Relaxed structures: MgF2

Films of MgF2 with (101) faces were cut to different thicknesses. Each has the bulk's composition, and bare surfaces. The in-plane lattice was held at the bulk's, and all atoms relaxed.

The (101) surface of MgF2 (P42/mnm), 5.2 Å film, relaxed in r2SCAN (VASP):
12
Lattice="5.5152 0 0 0 4.6047 0 0 0 17.1391" pbc="T T F"
F 2.701 3.217 6.591
F 5.458 3.69 6.591
Mg 1.16 2.456 7.362
Mg 3.917 4.451 7.362
F 2.265 0.901 7.946
F 5.023 1.402 7.946
F 1.003 3.203 9.193
F 3.761 3.704 9.193
Mg 2.109 0.154 9.777
Mg 4.866 2.149 9.777
F 0.568 0.914 10.548
F 3.325 1.388 10.548

The (101) surface of MgF2 (P42/mnm), 5.2 Å film, relaxed in PBE (VASP):
12
Lattice="5.6083 0 0 0 4.684 0 0 0 17.1391" pbc="T T F"
F 2.718 3.306 6.553
F 5.522 3.72 6.553
Mg 1.179 2.515 7.348
Mg 3.983 4.511 7.348
F 2.319 0.938 7.939
F 5.123 1.404 7.939
F 1.005 3.28 9.2
F 3.809 3.746 9.2
Mg 2.144 0.173 9.791
Mg 4.948 2.169 9.791
F 0.606 0.964 10.586
F 3.41 1.378 10.586

The (101) surface of MgF2 (P42/mnm), 7.7 Å film, relaxed in r2SCAN (VASP):
18
Lattice="5.5152 0 0 0 4.6047 0 0 0 19.7152" pbc="T T F"
F 2.7 3.212 6.604
F 5.458 3.696 6.604
Mg 1.155 2.427 7.362
Mg 3.912 4.48 7.362
F 2.26 0.884 8.016
F 5.017 1.419 8.016
F 1.038 3.187 9.161
F 3.795 3.72 9.161
Mg 2.179 0 9.858
Mg 4.936 2.302 9.858
F 0.562 0.885 10.554
F 3.32 1.417 10.554
F 4.855 3.186 11.699
F 2.098 3.721 11.699
Mg 0.445 0.124 12.353
Mg 3.203 2.178 12.353
F 4.415 0.909 13.111
F 1.658 1.393 13.111

The (101) surface of MgF2 (P42/mnm), 7.7 Å film, relaxed in PBE (VASP):
18
Lattice="5.6083 0 0 0 4.684 0 0 0 19.7152" pbc="T T F"
F 2.717 3.296 6.544
F 5.521 3.73 6.544
Mg 1.172 2.482 7.323
Mg 3.976 4.544 7.323
F 2.309 0.914 7.987
F 5.113 1.428 7.987
F 1.039 3.257 9.145
F 3.843 3.769 9.145
Mg 2.216 0 9.858
Mg 5.02 2.342 9.858
F 0.588 0.915 10.571
F 3.392 1.427 10.571
F 4.926 3.256 11.728
F 2.122 3.77 11.728
Mg 0.455 0.14 12.393
Mg 3.26 2.202 12.393
F 4.519 0.954 13.172
F 1.714 1.388 13.172

The (101) surface of MgF2 (P42/mnm), 10.3 Å film, relaxed in r2SCAN (VASP):
24
Lattice="5.5152 0 0 0 4.6047 0 0 0 22.2912" pbc="T T F"
F 2.695 3.222 6.616
F 5.453 3.685 6.616
Mg 1.158 2.434 7.383
Mg 3.916 4.473 7.383
F 2.271 0.898 8.04
F 5.029 1.404 8.04
F 1.032 3.194 9.178
F 3.789 3.713 9.178
Mg 2.176 0.029 9.871
Mg 4.934 2.273 9.871
F 0.559 0.873 10.629
F 3.316 1.43 10.629
F 4.889 3.175 11.663
F 2.131 3.732 11.663
Mg 3.271 2.332 12.42
Mg 0.513 4.575 12.42
F 4.416 0.891 13.113
F 1.658 1.411 13.113
F 3.176 3.201 14.251
F 0.418 3.706 14.251
Mg 4.289 0.132 14.908
Mg 1.531 2.171 14.908
F 2.752 0.92 15.675
F 5.509 1.383 15.675

The (101) surface of MgF2 (P42/mnm), 10.3 Å film, relaxed in PBE (VASP):
24
Lattice="5.6083 0 0 0 4.684 0 0 0 22.2912" pbc="T T F"
F 2.712 3.305 6.535
F 5.516 3.721 6.535
Mg 1.174 2.49 7.322
Mg 3.978 4.536 7.322
F 2.316 0.927 7.99
F 5.12 1.415 7.99
F 1.034 3.259 9.14
F 3.838 3.767 9.14
Mg 2.21 0.034 9.848
Mg 5.015 2.308 9.848
F 0.576 0.894 10.625
F 3.381 1.448 10.625
F 4.963 3.236 11.667
F 2.159 3.79 11.667
Mg 3.329 2.376 12.443
Mg 0.525 4.65 12.443
F 4.506 0.917 13.151
F 1.701 1.425 13.151
F 3.224 3.269 14.301
F 0.419 3.757 14.301
Mg 4.366 0.148 14.969
Mg 1.561 2.194 14.969
F 2.827 0.963 15.757
F 0.023 1.379 15.757
